Relaxed structures: KHS

Films of KHS with (100) faces were cut to different thicknesses. Each has the bulk's composition, and bare surfaces. Indices refer to the conventional cell of the ordered crystal (Cmcm). The in-plane lattice was held at the bulk's, and all atoms relaxed.

KHS (Cmcm), relaxed in HSE06 (VASP):
{"group": "Cmcm", "cell": {"a": 4.74, "b": 7.036, "c": 8.381}, "sites": [["H", "4c", 0, 0.052, 0.75], ["K", "4b", 0, 0.5, 0], ["S", "4c", 0, 0.1388, 0.25]]}

KHS (Cmcm), relaxed in PBEsol (VASP):
{"group": "Cmcm", "cell": {"a": 4.648, "b": 6.792, "c": 8.309}, "sites": [["H", "4c", 0, 0.0634, 0.75], ["K", "4b", 0, 0.5, 0], ["S", "4c", 0, 0.1369, 0.25]]}

KHS (Cmcm), relaxed in r2SCAN (VASP):
{"group": "Cmcm", "cell": {"a": 4.709, "b": 6.948, "c": 8.318}, "sites": [["H", "4c", 0, 0.0542, 0.75], ["K", "4b", 0, 0.5, 0], ["S", "4c", 0, 0.1395, 0.25]]}

The (100) surface of KHS (Cmcm), 4.6 Å film, relaxed in HSE06 (VASP):
12
Lattice="8.381 0 0 0 7.0357 0 0 0 15.3243" pbc="T T F"
H 6.286 0.446 5.461
H 2.095 6.589 5.461
S 6.286 1.264 6.517
S 2.095 5.771 6.517
K 0 3.518 6.785
K 4.191 3.518 6.785
K 0 0 8.539
K 4.191 0 8.539
S 2.095 2.253 8.807
S 6.286 4.782 8.807
H 2.095 3.071 9.864
H 6.286 3.964 9.864

The (100) surface of KHS (Cmcm), 4.6 Å film, relaxed in PBEsol (VASP):
12
Lattice="8.3092 0 0 0 6.7924 0 0 0 15.3243" pbc="T T F"
H 6.232 0.262 5.557
H 2.077 6.531 5.557
S 6.232 1.157 6.568
S 2.077 5.635 6.568
K 0 3.396 6.714
K 4.155 3.396 6.714
K 0 0 8.61
K 4.155 0 8.61
S 2.077 2.239 8.756
S 6.232 4.554 8.756
H 2.077 3.135 9.767
H 6.232 3.658 9.767

The (100) surface of KHS (Cmcm), 4.6 Å film, relaxed in r2SCAN (VASP):
12
Lattice="8.3177 0 0 0 6.948 0 0 0 15.3243" pbc="T T F"
H 6.238 0.28 5.564
H 2.079 6.668 5.564
S 6.238 1.192 6.544
S 2.079 5.756 6.544
K 0 3.474 6.711
K 4.159 3.474 6.711
K 0 0 8.614
K 4.159 0 8.614
S 2.079 2.282 8.78
S 6.238 4.666 8.78
H 2.079 3.194 9.76
H 6.238 3.754 9.76

The (100) surface of KHS (Cmcm), 7.0 Å film, relaxed in HSE06 (VASP):
18
Lattice="8.381 0 0 0 7.0357 0 0 0 17.6482" pbc="T T F"
H 6.286 0.373 5.584
H 2.095 6.663 5.584
S 6.286 1.239 6.601
K 0 3.518 6.568
K 4.191 3.518 6.568
S 2.095 5.797 6.601
K 0 0 8.824
K 4.191 0 8.824
S 2.095 2.567 8.824
H 6.286 3.126 8.824
H 2.095 3.909 8.824
S 6.286 4.468 8.824
S 6.286 1.239 11.047
S 2.095 5.797 11.047
K 0 3.518 11.08
K 4.191 3.518 11.08
H 6.286 0.373 12.065
H 2.095 6.663 12.065

The (100) surface of KHS (Cmcm), 7.0 Å film, relaxed in PBEsol (VASP):
18
Lattice="8.3092 0 0 0 6.7924 0 0 0 17.6482" pbc="T T F"
H 6.232 0.225 5.66
H 2.077 6.567 5.66
S 6.232 1.16 6.635
K 0 3.396 6.578
K 4.155 3.396 6.578
S 2.077 5.632 6.635
K 0 0 8.824
K 4.155 0 8.824
S 2.077 2.533 8.824
H 6.232 2.899 8.824
H 2.077 3.893 8.824
S 6.232 4.26 8.824
S 6.232 1.16 11.013
S 2.077 5.632 11.013
K 0 3.396 11.07
K 4.155 3.396 11.07
H 6.232 0.225 11.988
H 2.077 6.567 11.988

The (100) surface of KHS (Cmcm), 7.0 Å film, relaxed in r2SCAN (VASP):
18
Lattice="8.3177 0 0 0 6.948 0 0 0 17.6482" pbc="T T F"
H 6.238 0.265 5.629
H 2.079 6.683 5.629
S 6.238 1.187 6.599
K 0 3.474 6.557
K 4.159 3.474 6.557
S 2.079 5.761 6.599
K 0 0 8.824
K 4.159 0 8.824
S 2.079 2.556 8.824
H 6.238 3.046 8.824
H 2.079 3.902 8.824
S 6.238 4.392 8.824
S 6.238 1.187 11.049
S 2.079 5.761 11.049
K 0 3.474 11.091
K 4.159 3.474 11.091
H 6.238 0.265 12.019
H 2.079 6.683 12.019

The (100) surface of KHS (Cmcm), 9.3 Å film, relaxed in HSE06 (VASP):
24
Lattice="8.381 0 0 0 7.0357 0 0 0 19.9722" pbc="T T F"
H 6.286 0.443 5.456
H 2.095 6.593 5.456
S 6.286 1.233 6.533
S 2.095 5.803 6.533
K 0 3.518 6.636
K 4.191 3.518 6.636
K 0 0 8.662
K 4.191 0 8.662
S 2.095 2.51 8.862
S 6.286 4.526 8.862
H 6.286 3.209 9.127
H 2.095 3.827 9.127
H 2.095 0.309 10.845
H 6.286 6.727 10.845
S 6.286 1.008 11.111
S 2.095 6.028 11.111
K 0 3.518 11.31
K 4.191 3.518 11.31
K 0 0 13.336
K 4.191 0 13.336
S 2.095 2.285 13.439
S 6.286 4.751 13.439
H 2.095 3.075 14.516
H 6.286 3.961 14.516

The (100) surface of KHS (Cmcm), 9.3 Å film, relaxed in PBEsol (VASP):
24
Lattice="8.3092 0 0 0 6.7924 0 0 0 19.9722" pbc="T T F"
H 6.232 0.318 5.516
H 2.077 6.474 5.516
S 6.232 1.144 6.585
S 2.077 5.649 6.585
K 0 3.396 6.666
K 4.155 3.396 6.666
K 0 0 8.702
K 4.155 0 8.702
S 2.077 2.459 8.888
S 6.232 4.333 8.888
H 6.232 3.015 9.238
H 2.077 3.778 9.238
H 2.077 0.381 10.735
H 6.232 6.411 10.735
S 6.232 0.937 11.084
S 2.077 5.855 11.084
K 0 3.396 11.271
K 4.155 3.396 11.271
K 0 0 13.306
K 4.155 0 13.306
S 2.077 2.253 13.387
S 6.232 4.54 13.387
H 2.077 3.078 14.456
H 6.232 3.714 14.456

The (100) surface of KHS (Cmcm), 9.3 Å film, relaxed in r2SCAN (VASP):
24
Lattice="8.3177 0 0 0 6.948 0 0 0 19.9722" pbc="T T F"
H 6.238 0.321 5.524
H 2.079 6.626 5.524
S 6.238 1.178 6.553
K 0 3.474 6.61
K 4.159 3.474 6.61
S 2.079 5.77 6.553
K 0 0 8.708
K 4.159 0 8.708
S 2.079 2.5 8.847
S 6.238 4.448 8.847
H 6.238 3.126 9.103
H 2.079 3.822 9.103
H 2.079 0.348 10.869
H 6.238 6.6 10.869
S 6.238 0.974 11.125
S 2.079 5.974 11.125
K 0 3.474 11.264
K 4.159 3.474 11.264
K 0 0 13.362
K 4.159 0 13.362
S 2.079 2.296 13.419
S 6.238 4.652 13.419
H 2.079 3.153 14.448
H 6.238 3.795 14.448
